Relaxed structures: AlMn

In AlMn, every Mn atom was replaced by V, Cu, Nb or Mo. Each began in the structure of AlMn, and the atoms and the lattice relaxed within its symmetry.

AlMo (P4/mmm), unstable to distortion according to a learned potential, relaxed in PBE (VASP):
{"group": "P4/mmm", "cell": {"a": 2.715, "c": 4.176}, "sites": [["Al", "1a", 0, 0, 0], ["Mo", "1d", 0.5, 0.5, 0.5]]}

AlNb (P4/mmm), held on the lattice of AlMn, relaxed in PBE (VASP):
{"group": "P4/mmm", "cell": {"a": 2.751, "c": 3.494}, "sites": [["Al", "1a", 0, 0, 0], ["Nb", "1d", 0.5, 0.5, 0.5]]}
